Relaxed structures: Mn2Au3

In Mn2Au3, every Au atom was replaced by Ni, Cu, Ag or Pt. Each began in the structure of Mn2Au3, and the atoms and the lattice relaxed within its symmetry.

Mn2Au3 (I4/mmm), spin-polarized, relaxed in r2SCAN (VASP):
{"group": "I4/mmm", "cell": {"a": 3.358, "c": 14.809}, "sites": [["Au", "2a", 0, 0, 0], ["Au", "4e", 0, 0, 0.1952], ["Mn", "4e", 0, 0, 0.3967]]}

Mn2Ni3 (I4/mmm), spin-polarized, not the ground state, relaxed in PBEsol (VASP) (doubtful: it relaxed to a cell whose proportions differ from the given one's by over 8%):
{"group": "I4/mmm", "cell": {"a": 2.908, "c": 13.355}, "sites": [["Mn", "4e", 0, 0, 0.3945], ["Ni", "2a", 0, 0, 0], ["Ni", "4e", 0, 0, 0.199]]}

Mn2Cu3 (I4/mmm), spin-polarized, not the ground state, relaxed in r2SCAN (VASP):
{"group": "I4/mmm", "cell": {"a": 3.026, "c": 14.174}, "sites": [["Cu", "2a", 0, 0, 0], ["Cu", "4e", 0, 0, 0.2046], ["Mn", "4e", 0, 0, 0.3962]]}

Mn2Ag3 (I4/mmm), spin-polarized, not the ground state, relaxed in PBEsol (VASP):
{"group": "I4/mmm", "cell": {"a": 3.287, "c": 14.662}, "sites": [["Ag", "2a", 0, 0, 0], ["Ag", "4e", 0, 0, 0.1971], ["Mn", "4e", 0, 0, 0.3992]]}

Mn2Pt3 (I4/mmm), spin-polarized, not the ground state, relaxed in r2SCAN (VASP):
{"group": "I4/mmm", "cell": {"a": 2.881, "c": 18.157}, "sites": [["Mn", "4e", 0, 0, 0.4006], ["Pt", "2a", 0, 0, 0], ["Pt", "4e", 0, 0, 0.1945]]}

Mn2Pt3 (I4/mmm), spin-polarized, not the ground state, relaxed in PBEsol (VASP):
{"group": "I4/mmm", "cell": {"a": 2.831, "c": 17.948}, "sites": [["Mn", "4e", 0, 0, 0.4007], ["Pt", "2a", 0, 0, 0], ["Pt", "4e", 0, 0, 0.1937]]}

Mn2Cu3 (I4/mmm), held on the lattice of Mn2Au3, spin-polarized, relaxed in r2SCAN (VASP):
{"group": "I4/mmm", "cell": {"a": 3.358, "c": 14.804}, "sites": [["Cu", "2a", 0, 0, 0], ["Cu", "4e", 0, 0, 0.2061], ["Mn", "4e", 0, 0, 0.3942]]}

Mn2Cu3 (I4/mmm), held on the lattice of Mn2Au3, spin-polarized, relaxed in PBEsol (VASP):
{"group": "I4/mmm", "cell": {"a": 3.313, "c": 14.477}, "sites": [["Cu", "2a", 0, 0, 0], ["Cu", "4e", 0, 0, 0.2034], ["Mn", "4e", 0, 0, 0.3948]]}
